Relaxed structures: MgCuSn

One point defect at a time was put into MgCuSn: Mg vacancy; Sn vacancy; B interstitial. The perfect cell has 24 atoms. Its lattice was held, and the atoms relaxed.

MgCuSn (F-43m), relaxed in r2SCAN (VASP):
{"group": "F-43m", "cell": {"a": 6.177}, "sites": [["Cu", "4a", 0, 0, 0], ["Mg", "4c", 0.25, 0.25, 0.25], ["Sn", "4d", 0.25, 0.25, 0.75]]}

A neutral Mg vacancy in MgCuSn (F-43m), 24-atom cell, relaxed in r2SCAN (VASP):
{"group": "F-43m", "cell": {"a": 12.354}, "sites": [["Cu", "16e", 0.1247, 0.1247, 0.1247], ["Cu", "16e", 0.1247, 0.1247, 0.6247], ["Mg", "4b", 0, 0, 0.5], ["Mg", "24g", 0.0008, 0.25, 0.75], ["Sn", "4c", 0.25, 0.25, 0.25], ["Sn", "4d", 0.25, 0.25, 0.75], ["Sn", "24f", 0, 0, 0.247]]}

A neutral Mg vacancy in MgCuSn (F-43m), 24-atom cell, relaxed in PBEsol (VASP):
{"group": "F-43m", "cell": {"a": 12.314}, "sites": [["Cu", "16e", 0.1243, 0.1243, 0.1243], ["Cu", "16e", 0.1247, 0.1247, 0.6247], ["Mg", "4b", 0, 0, 0.5], ["Mg", "24g", 0.0004, 0.25, 0.75], ["Sn", "4c", 0.25, 0.25, 0.25], ["Sn", "4d", 0.25, 0.25, 0.75], ["Sn", "24f", 0, 0, 0.2464]]}

A neutral Sn vacancy in MgCuSn (F-43m), 24-atom cell, relaxed in r2SCAN (VASP):
{"group": "F-43m", "cell": {"a": 12.354}, "sites": [["Cu", "16e", 0.1185, 0.1185, 0.6185], ["Cu", "16e", 0.1255, 0.1255, 0.1255], ["Mg", "4a", 0, 0, 0], ["Mg", "4b", 0, 0, 0.5], ["Mg", "24g", 0.0066, 0.25, 0.75], ["Sn", "4c", 0.25, 0.25, 0.25], ["Sn", "24f", 0, 0, 0.2478]]}

A neutral B interstitial in MgCuSn (F-43m), 24-atom cell, relaxed in r2SCAN (VASP):
25
Lattice="0 6.1772 6.1772 6.1772 0 6.1772 6.1772 6.1772 0" pbc="T T T"
Cu 2.98 2.989 0.108
Mg 1.508 1.495 1.581
Mg 4.589 4.717 1.587
Cu 6.184 3.29 3.082
Cu 6.19 9.209 3.076
Cu 3.292 0.074 3.284
Mg 1.495 4.701 4.577
Mg 4.649 7.615 4.616
Mg 4.525 2.021 4.741
Mg 7.678 4.717 4.676
Sn 4.604 4.799 4.662
Sn 7.726 7.81 4.695
Cu 5.982 0.074 5.974
Cu 6.211 6.243 6.225
Cu 3.009 3.302 6.257
Sn 7.707 4.647 7.736
Mg 7.72 7.84 7.723
Sn 10.748 7.81 7.717
Sn 7.701 10.965 7.742
Mg 4.689 4.701 7.771
Sn 4.723 7.781 7.806
Cu 9.218 6.243 9.232
B 5.247 6.195 10.195
Sn 7.637 7.781 10.72
Sn 10.695 10.423 10.925

A neutral B interstitial in MgCuSn (F-43m), 24-atom cell, relaxed in PBEsol (VASP):
25
Lattice="0 6.1568 6.1568 6.1568 0 6.1568 6.1568 6.1568 0" pbc="T T T"
Cu 2.963 2.982 0.115
Mg 1.493 1.49 1.585
Mg 4.577 4.705 1.584
Cu 6.157 3.275 3.078
Cu 6.155 9.195 3.08
Cu 3.284 0.071 3.275
Mg 1.48 4.689 4.567
Mg 4.623 7.605 4.612
Mg 4.511 1.969 4.724
Mg 7.652 4.705 4.658
Sn 4.583 4.772 4.652
Sn 7.697 7.787 4.678
Cu 5.96 0.071 5.951
Cu 3.001 3.285 6.234
Cu 6.184 6.224 6.198
Sn 7.676 4.643 7.716
Mg 7.691 7.808 7.701
Sn 10.714 7.787 7.695
Sn 7.674 10.927 7.718
Mg 4.669 4.689 7.755
Sn 4.704 7.754 7.786
Cu 9.194 6.224 9.208
B 5.335 6.15 10.057
Sn 7.606 7.754 10.688
Sn 10.641 10.426 10.908
